Monoclinic Na2LiAs3S6 from first principles

Na2LiAs3S6 was built from Na2LiBi3S6 (P2/m; itself made from NaBiS2 by substitution) by replacing Bi by As.

How was it computed?
We optimised the atoms and lattice with plane-wave PBE in VASP, keeping the symmetry. For comparison we relaxed it with the machine-learned potential PET-MAD-S 1.6.

Computing times, on virtual CPUs of a shared server
Method | k-points | One run
PBE (VASP) | 4×7×3 | 3 min on 1 CPU
r2SCAN+rVV10 (VASP) | 4×7×3 | 6.8 min on 2 CPUs
HSE06 (VASP) | 2×4×2 | 8.9 min on 2 CPUs
PET-MAD-S 1.6 | n/a | under 1 s on 1 CPU
One run is the wall time to compute the 12-atom cell from scratch, at fixed geometry with those k-points, plus any analysis of its bands, orbitals and charges, which differs between methods.

A machine-learned potential finds that this structure, once disturbed, distorts and gains at least 229 meV per atom. The formation energy's elemental references include the S8 molecule.

Where are the atoms?
The crystal is monoclinic (P2/m). Its primitive cell in extended XYZ format, in Å:
12
Lattice="6.4135 0 -0.0172 0 3.7668 0 -0.3516 0 9.2219" pbc="T T T"
Li 0 0 0
Na 4.163 0 2.961
Na 1.899 0 6.244
S 1.925 0 1.511
S 5.303 1.883 1.345
S -0.176 0 4.611
S 3.031 1.883 4.602
S 4.137 0 7.694
S 0.759 1.883 7.859
As 1 1.883 3.099
As 5.062 1.883 6.106
As 3.207 1.883 -0.009

Na has 6 S at 2.64 to 2.74 Å; Li has 6 S at 2.45 to 2.58 Å; As has 6 S at 2.50 to 2.74 Å.

What does the calculation predict?
Property | PBE | PET-MAD-S 1.6
Formation energy (eV/atom) | −0.385 | −0.477
Volume per atom (Å³) | 18.56 | 18.19
Bulk modulus (GPa) | n/a | 63

It has no band gap in PBE.

What is known of its stability?
At 0 K, PET-MAD-S 1.6 finds it unstable, with imaginary vibration at the zone centre (down to 362i cm⁻¹).